Computed properties of NaLi5P2 (P3m1)

NaLi5P2 was derived from Na3Sb (P63/mmc) by replacing 83.3% of the Na by Li in an ordered pattern, then replacing Sb by P.

GPAW relaxed the cell in PBEsol, with GPAW's PBE PAW data sets, plane waves to 550 eV, Gaussian smearing of 0.02 eV. That geometry also served for the hybrid HSE06 (VASP). A copy was also relaxed with the machine-learned potential PET-OMat-S+D3(BJ).

Computing times, on virtual CPUs of a shared Intel Xeon server
Method | k-points | One run
PBEsol (GPAW) | 7×7×3 | 35 s on 2 CPUs
HSE06 (VASP) | 4×4×2 | not given
PET-OMat-S+D3(BJ) | n/a | under 1 s on 1 CPU
One run is the wall time to compute the 8-atom cell from scratch, at fixed geometry with those k-points, plus any analysis of its bands, orbitals and charges, which differs between methods.

The formation energy's elemental references include orthorhombic P.

The crystal is trigonal (P3m1). Its primitive cell in fractional coordinates:
a, b, c = 4.301, 4.301, 8.03 Å; α, β, γ = 90°, 90°, 120°
Li 0.3333 0.6667 0.921
Li 0 0 0.2154
Li 0 0 0.7709
Li 0.3333 0.6667 0.6035
Li 0.6667 0.3333 0.0799
Na 0.6667 0.3333 0.4153
P 0.6667 0.3333 0.7628
P 0.3333 0.6667 0.2312

Property | PBEsol | HSE06 | PET-OMat-S+D3(BJ)
Band gap (eV) | 0.85 | 1.55 | n/a
Formation energy (eV/atom) | −0.613 | n/a | −0.691
Volume per atom (Å³) | 16.08 | n/a | 14.93
Bulk modulus (GPa) | 37 | n/a | 42
Harmonic-mean electron mass (m_e) | 0.344 | n/a | n/a
Shear modulus (GPa) | 27 | n/a | 33
Debye temperature from elasticity (K) | 547 | n/a | 598
Highest TO phonon at Γ (cm⁻¹) | 454 | n/a | 485

In PBEsol the gap is indirect; the valence edge is mainly P p; the conduction edge is mainly Li p.

At 0 K, PBEsol finds no imaginary vibration at the zone centre.